Relaxed structures: ScZrSnC

In ScZrSnC, one Sc atom in 8 was replaced by Nb or Lu. All runs used one cell of 32 atoms, in which the atoms and the lattice relaxed.

ScZrSnC (P-3m1), relaxed in PBEsol:
{"group": "P-3m1", "cell": {"a": 3.343, "c": 14.615}, "sites": [["C", "1a", 0, 0, 0], ["C", "1b", 0, 0, 0.5], ["Sc", "2d", "1/3", "2/3", 0.9183], ["Sn", "2d", "1/3", "2/3", 0.25], ["Zr", "2d", "1/3", "2/3", 0.5847]]}

ScZrSnC (P-3m1), relaxed in HSE06:
{"group": "P-3m1", "cell": {"a": 3.369, "c": 14.656}, "sites": [["C", "1a", 0, 0, 0], ["C", "1b", 0, 0, 0.5], ["Sc", "2d", "1/3", "2/3", 0.0818], ["Sn", "2d", "1/3", "2/3", 0.7491], ["Zr", "2d", "1/3", "2/3", 0.4156]]}

Nb substituting for Sc in ScZrSnC (P-3m1), 1 in 8, relaxed in r2SCAN:
{"group": "P3m1", "cell": {"a": 6.737, "c": 14.614}, "sites": [["C", "1b", "1/3", "2/3", 0.001], ["C", "1b", "1/3", "2/3", 0.4988], ["C", "3d", 0.3206, 0.1603, 0.004], ["C", "3d", 0.3338, 0.1669, 0.4991], ["Nb", "1a", 0, 0, 0.0765], ["Sc", "1c", "2/3", "1/3", 0.9219], ["Sc", "3d", 0.0036, 0.5018, 0.0845], ["Sc", "3d", 0.1689, 0.3378, 0.918], ["Sn", "1a", 0, 0, 0.7505], ["Sn", "1c", "2/3", "1/3", 0.2497], ["Sn", "3d", 0.1622, 0.3244, 0.2468], ["Sn", "3d", 0.5014, 0.0028, 0.7508], ["Zr", "1a", 0, 0, 0.4149], ["Zr", "1c", "2/3", "1/3", 0.5841], ["Zr", "3d", 0.0005, 0.5003, 0.4133], ["Zr", "3d", 0.167, 0.3341, 0.5843]]}

Nb substituting for Sc in ScZrSnC (P-3m1), 1 in 8, relaxed in PBEsol:
{"group": "P3m1", "cell": {"a": 6.664, "c": 14.538}, "sites": [["C", "1b", "1/3", "2/3", 0.0009], ["C", "1b", "1/3", "2/3", 0.4989], ["C", "3d", 0.3213, 0.1607, 0.0039], ["C", "3d", 0.3337, 0.1668, 0.4991], ["Nb", "1a", 0, 0, 0.077], ["Sc", "1c", "2/3", "1/3", 0.9218], ["Sc", "3d", 0.0035, 0.5017, 0.0843], ["Sc", "3d", 0.1686, 0.3373, 0.9181], ["Sn", "1a", 0, 0, 0.7508], ["Sn", "1c", "2/3", "1/3", 0.2494], ["Sn", "3d", 0.163, 0.326, 0.2466], ["Sn", "3d", 0.5012, 0.0024, 0.751], ["Zr", "1a", 0, 0, 0.4147], ["Zr", "1c", "2/3", "1/3", 0.5841], ["Zr", "3d", 0.0004, 0.5002, 0.4134], ["Zr", "3d", 0.1669, 0.3339, 0.5843]]}

Nb substituting for Sc in ScZrSnC (P-3m1), 1 in 8, relaxed in HSE06:
{"group": "P3m1", "cell": {"a": 6.708, "c": 14.597}, "sites": [["C", "1b", "1/3", "2/3", 0.0011], ["C", "1b", "1/3", "2/3", 0.4987], ["C", "3d", 0.3205, 0.1602, 0.0041], ["C", "3d", 0.3337, 0.1669, 0.4991], ["Nb", "1a", 0, 0, 0.0766], ["Sc", "1c", "2/3", "1/3", 0.9221], ["Sc", "3d", 0.0036, 0.5018, 0.0844], ["Sc", "3d", 0.1689, 0.3377, 0.9184], ["Sn", "1a", 0, 0, 0.75], ["Sn", "1c", "2/3", "1/3", 0.2502], ["Sn", "3d", 0.1622, 0.3244, 0.2471], ["Sn", "3d", 0.5013, 0.0026, 0.7503], ["Zr", "1a", 0, 0, 0.4152], ["Zr", "1c", "2/3", "1/3", 0.5836], ["Zr", "3d", 0.0006, 0.5003, 0.4137], ["Zr", "3d", 0.1671, 0.3341, 0.5837]]}

Lu substituting for Sc in ScZrSnC (P-3m1), 1 in 8, relaxed in r2SCAN:
{"group": "P3m1", "cell": {"a": 6.78, "c": 14.708}, "sites": [["C", "1b", "1/3", "2/3", 0.5006], ["C", "1b", "1/3", "2/3", 0.999], ["C", "3d", 0.333, 0.1665, 0.5004], ["C", "3d", 0.3363, 0.1682, 0.9986], ["Lu", "1a", 0, 0, 0.0862], ["Sc", "1c", "2/3", "1/3", 0.9166], ["Sc", "3d", 0.167, 0.334, 0.9173], ["Sc", "3d", 0.5003, 0.0006, 0.0805], ["Sn", "1a", 0, 0, 0.7494], ["Sn", "1c", "2/3", "1/3", 0.2505], ["Sn", "3d", 0.0007, 0.5004, 0.7492], ["Sn", "3d", 0.1702, 0.3405, 0.2521], ["Zr", "1a", 0, 0, 0.4151], ["Zr", "1c", "2/3", "1/3", 0.5851], ["Zr", "3d", 0.1665, 0.333, 0.5849], ["Zr", "3d", 0.5002, 0.0004, 0.4162]]}

Lu substituting for Sc in ScZrSnC (P-3m1), 1 in 8, relaxed in PBEsol:
{"group": "P3m1", "cell": {"a": 6.703, "c": 14.65}, "sites": [["C", "1b", "1/3", "2/3", 0.5005], ["C", "1b", "1/3", "2/3", 0.999], ["C", "3d", 0.333, 0.1665, 0.5004], ["C", "3d", 0.3364, 0.1682, 0.9985], ["Lu", "1a", 0, 0, 0.0859], ["Sc", "1c", "2/3", "1/3", 0.9167], ["Sc", "3d", 0.167, 0.3341, 0.9174], ["Sc", "3d", 0.5003, 0.0006, 0.0804], ["Sn", "1a", 0, 0, 0.7496], ["Sn", "1c", "2/3", "1/3", 0.2502], ["Sn", "3d", 0.0006, 0.5003, 0.7494], ["Sn", "3d", 0.1696, 0.3392, 0.2519], ["Zr", "1a", 0, 0, 0.4154], ["Zr", "1c", "2/3", "1/3", 0.585], ["Zr", "3d", 0.1665, 0.3331, 0.5848], ["Zr", "3d", 0.5002, 0.0003, 0.4164]]}

Lu substituting for Sc in ScZrSnC (P-3m1), 1 in 8, relaxed in HSE06:
{"group": "P3m1", "cell": {"a": 6.756, "c": 14.7}, "sites": [["C", "1b", "1/3", "2/3", 0.5006], ["C", "1b", "1/3", "2/3", 0.9989], ["C", "3d", 0.333, 0.1665, 0.5005], ["C", "3d", 0.3373, 0.1686, 0.9982], ["Lu", "1a", 0, 0, 0.087], ["Sc", "1c", "2/3", "1/3", 0.9161], ["Sc", "3d", 0.167, 0.334, 0.9174], ["Sc", "3d", 0.5004, 0.0008, 0.0801], ["Sn", "1a", 0, 0, 0.7488], ["Sn", "1c", "2/3", "1/3", 0.251], ["Sn", "3d", 0.0011, 0.5006, 0.7485], ["Sn", "3d", 0.1705, 0.3411, 0.253], ["Zr", "1a", 0, 0, 0.4157], ["Zr", "1c", "2/3", "1/3", 0.5847], ["Zr", "3d", 0.1665, 0.3329, 0.5845], ["Zr", "3d", 0.5003, 0.0005, 0.4169]]}
